Relaxed structures: Y2Al3Si2

Films of Y2Al3Si2 with (100) faces were cut to different thicknesses. Each has the bulk's composition, and bare surfaces. The in-plane lattice was held at the bulk's, and all atoms relaxed.

Y2Al3Si2 (C2/m), relaxed in r2SCAN+D3(BJ):
{"group": "C2/m", "cell": {"a": 10.113, "b": 4.019, "c": 6.569, "beta": 101.09}, "sites": [["Al", "2a", 0, 0, 0], ["Al", "4i", 0.1936, 0.5, 0.8681], ["Si", "4i", 0.0921, 0, 0.6416], ["Y", "4i", 0.1201, 0.5, 0.3223]]}

The (100) surface of Y2Al3Si2 (C2/m), 5.0 Å film, relaxed in r2SCAN:
7
Lattice="4.0397 0 0 0 6.6096 0 0 0 16.8633" pbc="T T F"
Al 0 0.05 6.712
Y 0 3.597 7.099
Si 2.02 1.543 7.518
Al 2.02 5.639 8.432
Si 2.02 3.126 9.345
Y 0 1.072 9.764
Al 0 4.619 10.151

The (100) surface of Y2Al3Si2 (C2/m), 5.0 Å film, relaxed in PBEsol:
7
Lattice="4.0171 0 0 0 6.5581 0 0 0 16.8633" pbc="T T F"
Al 0 0.042 6.692
Y 0 3.558 7.119
Si 2.009 1.529 7.522
Al 2.009 5.595 8.432
Si 2.009 3.104 9.342
Y 0 1.074 9.744
Al 0 4.591 10.171

The (100) surface of Y2Al3Si2 (C2/m), 9.9 Å film, relaxed in r2SCAN:
14
Lattice="4.0397 0 0 0 6.6096 0 0 0 21.819" pbc="T T F"
Al 0 0.069 6.698
Y 0 3.722 7.188
Si 2.02 1.588 7.397
Al 2.02 5.661 8.449
Si 2.02 3.107 9.276
Y 0 1.009 9.639
Al 0 4.389 10.363
Al 2.02 5.919 11.456
Y 2.02 2.69 12.18
Si 0 0.592 12.543
Al 0 4.647 13.37
Si 0 2.111 14.422
Y 2.02 6.587 14.631
Al 2.02 3.63 15.121

The (100) surface of Y2Al3Si2 (C2/m), 9.9 Å film, relaxed in PBEsol:
14
Lattice="4.0171 0 0 0 6.5581 0 0 0 21.819" pbc="T T F"
Al 0 0.059 6.697
Y 0 3.676 7.229
Si 2.009 1.57 7.413
Al 2.009 5.611 8.463
Si 2.009 3.07 9.299
Y 0 1 9.639
Al 0 4.338 10.376
Al 2.009 5.89 11.443
Y 2.009 2.67 12.18
Si 0 0.6 12.52
Al 0 4.617 13.356
Si 0 2.1 14.406
Y 2.009 6.552 14.59
Al 2.009 3.611 15.122

The (100) surface of Y2Al3Si2 (C2/m), 14.9 Å film, relaxed in r2SCAN:
21
Lattice="4.0397 0 0 0 6.6096 0 0 0 26.7746" pbc="T T F"
Al 0 0.095 6.694
Y 0 3.738 7.175
Si 2.02 1.604 7.371
Al 2.02 5.671 8.456
Si 2.02 3.109 9.271
Y 0 1.021 9.639
Al 0 4.391 10.33
Al 2.02 5.921 11.433
Y 2.02 2.776 12.2
Si 0 0.603 12.488
Al 0 4.669 13.387
Si 0 2.125 14.287
Y 2.02 6.562 14.575
Al 2.02 3.417 15.341
Al 0 4.947 16.444
Y 0 1.708 17.136
Si 2.02 6.23 17.504
Al 2.02 3.667 18.319
Si 2.02 1.125 19.403
Y 0 5.601 19.6
Al 0 2.634 20.08

The (100) surface of Y2Al3Si2 (C2/m), 14.9 Å film, relaxed in PBEsol:
21
Lattice="4.0171 0 0 0 6.5581 0 0 0 26.7746" pbc="T T F"
Al 0 0.072 6.708
Y 0 3.682 7.226
Si 2.009 1.576 7.406
Al 2.009 5.613 8.478
Si 2.009 3.064 9.307
Y 0 1.003 9.654
Al 0 4.336 10.361
Al 2.009 5.884 11.438
Y 2.009 2.745 12.21
Si 0 0.603 12.483
Al 0 4.633 13.387
Si 0 2.104 14.291
Y 2.009 6.52 14.564
Al 2.009 3.382 15.336
Al 0 4.929 16.413
Y 0 1.704 17.121
Si 2.009 6.201 17.468
Al 2.009 3.652 18.297
Si 2.009 1.132 19.369
Y 0 5.584 19.549
Al 0 2.635 20.067

The (100) surface of Y2Al3Si2 (C2/m), 19.8 Å film, relaxed in r2SCAN:
28
Lattice="4.0397 0 0 0 6.6096 0 0 0 31.7302" pbc="T T F"
Al 0 0.093 6.679
Y 0 3.736 7.161
Si 2.02 1.604 7.355
Al 2.02 5.669 8.442
Si 2.02 3.108 9.262
Y 0 1.016 9.619
Al 0 4.399 10.313
Al 2.02 5.93 11.421
Y 2.02 2.778 12.179
Si 0 0.608 12.469
Al 0 4.672 13.383
Si 0 2.123 14.285
Y 2.02 6.571 14.57
Al 2.02 3.428 15.305
Al 0 4.94 16.425
Y 0 1.797 17.161
Si 2.02 6.245 17.445
Al 2.02 3.696 18.347
Si 2.02 1.15 19.261
Y 0 5.59 19.551
Al 0 2.438 20.309
Al 2.02 3.969 21.417
Y 2.02 0.742 22.111
Si 0 5.26 22.469
Al 0 2.699 23.288
Si 0 0.155 24.376
Y 2.02 4.632 24.569
Al 2.02 1.666 25.051

The (100) surface of Y2Al3Si2 (C2/m), 19.8 Å film, relaxed in PBEsol:
28
Lattice="4.0171 0 0 0 6.5581 0 0 0 31.7302" pbc="T T F"
Al 0 0.059 6.711
Y 0 3.67 7.231
Si 2.009 1.566 7.405
Al 2.009 5.6 8.483
Si 2.009 3.051 9.315
Y 0 0.987 9.651
Al 0 4.333 10.361
Al 2.009 5.879 11.442
Y 2.009 2.737 12.208
Si 0 0.599 12.481
Al 0 4.627 13.396
Si 0 2.094 14.304
Y 2.009 6.52 14.572
Al 2.009 3.387 15.318
Al 0 4.916 16.412
Y 0 1.782 17.158
Si 2.009 6.208 17.426
Al 2.009 3.676 18.334
Si 2.009 1.146 19.249
Y 0 5.565 19.523
Al 0 2.424 20.288
Al 2.009 3.97 21.37
Y 2.009 0.757 22.08
Si 0 5.252 22.415
Al 0 2.702 23.248
Si 0 0.179 24.325
Y 2.009 4.632 24.499
Al 2.009 1.686 25.019

The (100) surface of Y2Al3Si2 (C2/m), 19.8 Å film, relaxed in r2SCAN+D3(BJ):
28
Lattice="4.0203 0 0 0 6.5691 0 0 0 31.7302" pbc="T T F"
Al 0 0.088 6.711
Y 0 3.706 7.191
Si 2.01 1.586 7.393
Al 2.01 5.629 8.484
Si 2.01 3.087 9.293
Y 0 1.006 9.65
Al 0 4.369 10.343
Al 2.01 5.891 11.445
Y 2.01 2.759 12.198
Si 0 0.602 12.485
Al 0 4.642 13.397
Si 0 2.112 14.294
Y 2.01 6.531 14.577
Al 2.01 3.407 15.309
Al 0 4.91 16.421
Y 0 1.785 17.154
Si 2.01 6.205 17.436
Al 2.01 3.675 18.333
Si 2.01 1.146 19.245
Y 0 5.558 19.533
Al 0 2.426 20.286
Al 2.01 3.948 21.387
Y 2.01 0.741 22.08
Si 0 5.23 22.437
Al 0 2.688 23.247
Si 0 0.162 24.337
Y 2.01 4.611 24.54
Al 2.01 1.659 25.02
